Relaxed structures: VMo3

The outermost plane of V on both faces of a (010) film of VMo3 was replaced by Ti, Nb or Ta. The film has 16 atoms in its cell. They relaxed, at the in-plane lattice that an earlier step gave it.

A (010) film of VMo3, about 9 Å thick ({110} on the underlying cubic axes), relaxed in PBEsol:
16
Lattice="8.7268 0 0 0 3.0889 0 0 0 19.5481" pbc="T T F"
Mo 2.188 0 6.562
Mo 6.539 0 6.562
Mo 0 1.544 6.59
V 4.363 1.544 6.636
V 0 0 8.675
Mo 4.363 0 8.694
Mo 2.168 1.544 8.676
Mo 6.559 1.544 8.676
Mo 2.195 0 10.872
Mo 6.532 0 10.872
Mo 0 1.544 10.854
V 4.363 1.544 10.873
V 0 0 12.912
Mo 4.363 0 12.958
Mo 2.176 1.544 12.986
Mo 6.551 1.544 12.986

A (010) film of VMo3, about 9 Å thick ({110} on the underlying cubic axes), relaxed in r2SCAN:
16
Lattice="8.7268 0 0 0 3.0889 0 0 0 19.5481" pbc="T T F"
Mo 2.188 0 6.519
Mo 6.538 0 6.519
Mo 0 1.544 6.542
V 4.363 1.544 6.596
V 0 0 8.663
Mo 4.363 0 8.682
Mo 2.167 1.544 8.661
Mo 6.56 1.544 8.661
Mo 2.196 0 10.887
Mo 6.53 0 10.887
Mo 0 1.544 10.866
V 4.363 1.544 10.885
V 0 0 12.952
Mo 4.363 0 13.006
Mo 2.175 1.544 13.029
Mo 6.552 1.544 13.029

A (010) film of VMo3, about 9 Å thick ({110} on the underlying cubic axes), with Ti for the outermost V, relaxed in PBEsol:
16
Lattice="8.7268 0 0 0 3.0889 0 0 0 19.4244" pbc="T T F"
Ti 4.363 1.544 6.431
Mo 2.109 0 6.495
Mo 6.618 0 6.495
Mo 0 1.544 6.53
Mo 4.363 0 8.631
Mo 2.174 1.544 8.607
Mo 6.553 1.544 8.607
V 0 0 8.658
Mo 2.189 0 10.817
Mo 6.537 0 10.817
Mo 0 1.544 10.793
V 4.363 1.544 10.766
Mo 4.363 0 12.894
Mo 2.254 1.544 12.93
Mo 6.472 1.544 12.93
Ti 0 0 12.993

A (010) film of VMo3, about 9 Å thick ({110} on the underlying cubic axes), with Ti for the outermost V, relaxed in r2SCAN:
16
Lattice="8.7268 0 0 0 3.0889 0 0 0 19.4244" pbc="T T F"
Ti 4.363 1.544 6.389
Mo 2.105 0 6.451
Mo 6.622 0 6.451
Mo 0 1.544 6.481
V 0 0 8.646
Mo 4.363 0 8.621
Mo 2.173 1.544 8.592
Mo 6.554 1.544 8.592
Mo 2.191 0 10.833
Mo 6.536 0 10.833
Mo 0 1.544 10.803
V 4.363 1.544 10.779
Mo 4.363 0 12.944
Ti 0 0 13.036
Mo 2.258 1.544 12.973
Mo 6.468 1.544 12.973

A (010) film of VMo3, about 9 Å thick ({110} on the underlying cubic axes), with Nb for the outermost V, relaxed in PBEsol:
16
Lattice="8.7268 0 0 0 3.0889 0 0 0 19.4244" pbc="T T F"
Nb 4.363 1.544 6.357
Mo 2.121 0 6.494
Mo 6.605 0 6.494
Mo 0 1.544 6.509
V 0 0 8.644
Mo 4.363 0 8.628
Mo 2.167 1.544 8.613
Mo 6.56 1.544 8.613
Mo 2.196 0 10.812
Mo 6.531 0 10.812
Mo 0 1.544 10.796
V 4.363 1.544 10.78
Mo 4.363 0 12.916
Mo 2.242 1.544 12.93
Mo 6.485 1.544 12.93
Nb 0 0 13.068

A (010) film of VMo3, about 9 Å thick ({110} on the underlying cubic axes), with Nb for the outermost V, relaxed in r2SCAN:
16
Lattice="8.7268 0 0 0 3.0889 0 0 0 19.4244" pbc="T T F"
Nb 4.363 1.544 6.308
Mo 2.116 0 6.454
Mo 6.611 0 6.454
Mo 0 1.544 6.46
V 0 0 8.637
Mo 4.363 0 8.616
Mo 2.166 1.544 8.596
Mo 6.561 1.544 8.596
Mo 2.198 0 10.828
Mo 6.529 0 10.828
Mo 0 1.544 10.808
V 4.363 1.544 10.787
Mo 4.363 0 12.964
Mo 2.247 1.544 12.971
Mo 6.479 1.544 12.971
Nb 0 0 13.116

A (010) film of VMo3, about 9 Å thick ({110} on the underlying cubic axes), with Ta for the outermost V, relaxed in PBEsol:
16
Lattice="8.7268 0 0 0 3.0889 0 0 0 19.4244" pbc="T T F"
Ta 4.363 1.544 6.382
Mo 2.119 0 6.481
Mo 6.608 0 6.481
Mo 0 1.544 6.517
V 0 0 8.642
Mo 4.363 0 8.636
Mo 2.167 1.544 8.611
Mo 6.559 1.544 8.611
Mo 2.196 0 10.814
Mo 6.531 0 10.814
Mo 0 1.544 10.789
V 4.363 1.544 10.782
Mo 4.363 0 12.907
Mo 2.244 1.544 12.944
Mo 6.483 1.544 12.944
Ta 0 0 13.042

A (010) film of VMo3, about 9 Å thick ({110} on the underlying cubic axes), with Ta for the outermost V, relaxed in r2SCAN:
16
Lattice="8.7268 0 0 0 3.0889 0 0 0 19.4244" pbc="T T F"
Ta 4.363 1.544 6.345
Mo 2.115 0 6.437
Mo 6.612 0 6.437
Mo 0 1.544 6.472
V 0 0 8.634
Mo 4.363 0 8.623
Mo 2.166 1.544 8.593
Mo 6.561 1.544 8.593
Mo 2.197 0 10.831
Mo 6.529 0 10.831
Mo 0 1.544 10.801
V 4.363 1.544 10.79
Mo 4.363 0 12.952
Mo 2.248 1.544 12.987
Mo 6.478 1.544 12.987
Ta 0 0 13.079
